Relaxed structures: MnCo2Si

In MnCo2Si, one Si atom in 8 was replaced by Al, As or Sb. All runs used one cell of 32 atoms, in which the atoms and the lattice relaxed.

Al substituting for Si in MnCo2Si (P4/mmm), 1 in 8, spin-polarized, relaxed in r2SCAN:
{"group": "I4/mmm", "cell": {"a": 7.827, "c": 11.487}, "sites": [["Al", "2b", 0, 0, 0.5], ["Co", "16n", 0, 0.2489, 0.1252], ["Co", "16n", 0, 0.2547, 0.3731], ["Mn", "8f", 0.25, 0.25, 0.25], ["Mn", "8h", 0.2499, 0.2499, 0.5], ["Si", "2a", 0, 0, 0], ["Si", "4c", 0, 0.5, 0], ["Si", "4d", 0, 0.5, 0.25], ["Si", "4e", 0, 0, 0.2526]]}

Al substituting for Si in MnCo2Si (P4/mmm), 1 in 8, spin-polarized, relaxed in PBEsol:
{"group": "I4/mmm", "cell": {"a": 7.749, "c": 11.551}, "sites": [["Al", "2b", 0, 0, 0.5], ["Co", "16n", 0, 0.2488, 0.1252], ["Co", "16n", 0, 0.2548, 0.373], ["Mn", "8f", 0.25, 0.25, 0.25], ["Mn", "8h", 0.2499, 0.2499, 0.5], ["Si", "2a", 0, 0, 0], ["Si", "4c", 0, 0.5, 0], ["Si", "4d", 0, 0.5, 0.25], ["Si", "4e", 0, 0, 0.2527]]}

Al substituting for Si in MnCo2Si (P4/mmm), 1 in 8, spin-polarized, relaxed in r2SCAN+rVV10:
{"group": "I4/mmm", "cell": {"a": 7.807, "c": 11.459}, "sites": [["Al", "2b", 0, 0, 0.5], ["Co", "16n", 0, 0.249, 0.1251], ["Co", "16n", 0, 0.2547, 0.3732], ["Mn", "8f", 0.25, 0.25, 0.25], ["Mn", "8h", 0.2499, 0.2499, 0.5], ["Si", "2a", 0, 0, 0], ["Si", "4c", 0, 0.5, 0], ["Si", "4d", 0, 0.5, 0.25], ["Si", "4e", 0, 0, 0.2526]]}

As substituting for Si in MnCo2Si (P4/mmm), 1 in 8, spin-polarized, relaxed in r2SCAN:
{"group": "I4/mmm", "cell": {"a": 7.809, "c": 11.62}, "sites": [["As", "2b", 0, 0, 0.5], ["Co", "16n", 0, 0.2502, 0.1248], ["Co", "16n", 0, 0.2517, 0.3738], ["Mn", "8f", 0.25, 0.25, 0.25], ["Mn", "8h", 0.2484, 0.2484, 0], ["Si", "2a", 0, 0, 0], ["Si", "4c", 0, 0.5, 0], ["Si", "4d", 0, 0.5, 0.25], ["Si", "4e", 0, 0, 0.2457]]}

As substituting for Si in MnCo2Si (P4/mmm), 1 in 8, spin-polarized, relaxed in PBEsol:
{"group": "I4/mmm", "cell": {"a": 7.719, "c": 11.72}, "sites": [["As", "2b", 0, 0, 0.5], ["Co", "16n", 0, 0.2502, 0.1248], ["Co", "16n", 0, 0.2517, 0.3736], ["Mn", "8f", 0.25, 0.25, 0.25], ["Mn", "8h", 0.2485, 0.2485, 0], ["Si", "2a", 0, 0, 0], ["Si", "4c", 0, 0.5, 0], ["Si", "4d", 0, 0.5, 0.25], ["Si", "4e", 0, 0, 0.2465]]}

As substituting for Si in MnCo2Si (P4/mmm), 1 in 8, spin-polarized, relaxed in r2SCAN+rVV10:
{"group": "I4/mmm", "cell": {"a": 7.789, "c": 11.591}, "sites": [["As", "2a", 0, 0, 0], ["Co", "16n", 0, 0.2502, 0.3752], ["Co", "16n", 0, 0.2516, 0.1262], ["Mn", "8f", 0.25, 0.25, 0.25], ["Mn", "8h", 0.2485, 0.2485, 0.5], ["Si", "2b", 0, 0, 0.5], ["Si", "4c", 0, 0.5, 0], ["Si", "4d", 0, 0.5, 0.25], ["Si", "4e", 0, 0, 0.2542]]}

Sb substituting for Si in MnCo2Si (P4/mmm), 1 in 8, spin-polarized, relaxed in r2SCAN:
{"group": "I4/mmm", "cell": {"a": 7.859, "c": 11.674}, "sites": [["Co", "16n", 0, 0.2494, 0.3748], ["Co", "16n", 0, 0.2579, 0.1289], ["Mn", "8f", 0.25, 0.25, 0.25], ["Mn", "8h", 0.2468, 0.2468, 0.5], ["Sb", "2a", 0, 0, 0], ["Si", "2b", 0, 0, 0.5], ["Si", "4c", 0, 0.5, 0], ["Si", "4d", 0, 0.5, 0.25], ["Si", "4e", 0, 0, 0.2556]]}

Sb substituting for Si in MnCo2Si (P4/mmm), 1 in 8, spin-polarized, relaxed in PBEsol:
{"group": "I4/mmm", "cell": {"a": 7.764, "c": 11.786}, "sites": [["Co", "16n", 0, 0.2495, 0.1252], ["Co", "16n", 0, 0.2579, 0.3705], ["Mn", "8f", 0.25, 0.25, 0.25], ["Mn", "8h", 0.2469, 0.2469, 0], ["Sb", "2b", 0, 0, 0.5], ["Si", "2a", 0, 0, 0], ["Si", "4c", 0, 0.5, 0], ["Si", "4d", 0, 0.5, 0.25], ["Si", "4e", 0, 0, 0.2454]]}

Sb substituting for Si in MnCo2Si (P4/mmm), 1 in 8, spin-polarized, relaxed in r2SCAN+rVV10:
{"group": "I4/mmm", "cell": {"a": 7.839, "c": 11.644}, "sites": [["Co", "16n", 0, 0.2495, 0.1252], ["Co", "16n", 0, 0.2577, 0.371], ["Mn", "8f", 0.25, 0.25, 0.25], ["Mn", "8h", 0.2469, 0.2469, 0], ["Sb", "2b", 0, 0, 0.5], ["Si", "2a", 0, 0, 0], ["Si", "4c", 0, 0.5, 0], ["Si", "4d", 0, 0.5, 0.25], ["Si", "4e", 0, 0, 0.2445]]}
